CaPd2Sb (Pnma)

The starting structure is a calculated one from the Alexandria database (agm005599375).

The geometry is from r2SCAN (our DFT code, 500 eV cutoff) under symmetry constraints. Single-point runs followed with the hybrid HSE06 (our DFT code). Values from PBEsol (our DFT code) and the machine-learned potential PET-OMat-S follow a separate relaxation.

Computing times, on virtual CPUs of a shared AMD EPYC server
Method | k-points | One run
r2SCAN (our DFT code) | 4×4×5 | 64 s on 2 CPUs
r2SCAN (VASP) | 4×4×5 | not given
PBEsol (our DFT code) | 4×4×5 | 73 s on 1 CPU
SCAN+rVV10 (VASP) | 4×4×5 | not given
r2SCAN+SOC (our DFT code) | 4×4×5 | 1.7 min on 4 CPUs
HSE06 (our DFT code) | 4×4×5 | 66 s on 8 CPUs
HISS (our DFT code) | 4×4×5 | 1.9 min on 8 CPUs
PET-OMat-S | n/a | under 1 s on 1 CPU
One run is the wall time to compute the 16-atom cell from scratch, at fixed geometry with those k-points, plus any analysis of its bands, orbitals and charges, which differs between methods.

HSE06 tends to make a metal's bands too wide and its moments too large, so a GGA is often nearer to measurement. The density of states is a broadened average over interpolated bands, and can be 20% or more from the value at the Fermi level itself.

Formation energy (eV/atom): r2SCAN gives −0.840, PBEsol gives −0.788, PET-OMat-S gives −0.783
Volume per atom (Å³): r2SCAN gives 21.06, PBEsol gives 20.49, PET-OMat-S gives 21.53
Bulk modulus (GPa): PBEsol gives 91, PET-OMat-S gives 78
Density of states within 0.4 eV of E_F (states/eV per atom): r2SCAN gives 0.31, HSE06 gives 0.24, PBEsol gives 0.33
Shear modulus (GPa): PBEsol gives 29, PET-OMat-S gives 25
Debye temperature from elasticity (K): PBEsol gives 237, PET-OMat-S gives 225

It has no band gap in r2SCAN. It has none in HSE06 or HISS either.

At 0 K, PBEsol finds it unstable, with imaginary vibration at the zone centre (down to 47i cm⁻¹).

The crystal is orthorhombic (Pnma). Its primitive cell in POSCAR format:
CaPd2Sb
1.0
7.6518 0 0
0 7.195 0
0 0 6.1205
Ca Pd Sb
4 8 4
Direct
0.5239 0.75 0.6602
0.4761 0.25 0.3398
0.9761 0.25 0.1602
0.0239 0.75 0.8398
0.674 0.5512 0.0748
0.326 0.4488 0.9252
0.826 0.4488 0.5748
0.174 0.5512 0.4252
0.174 0.9488 0.4252
0.826 0.0512 0.5748
0.326 0.0512 0.9252
0.674 0.9488 0.0748
0.8739 0.75 0.3383
0.1261 0.25 0.6617
0.6261 0.25 0.8383
0.3739 0.75 0.1617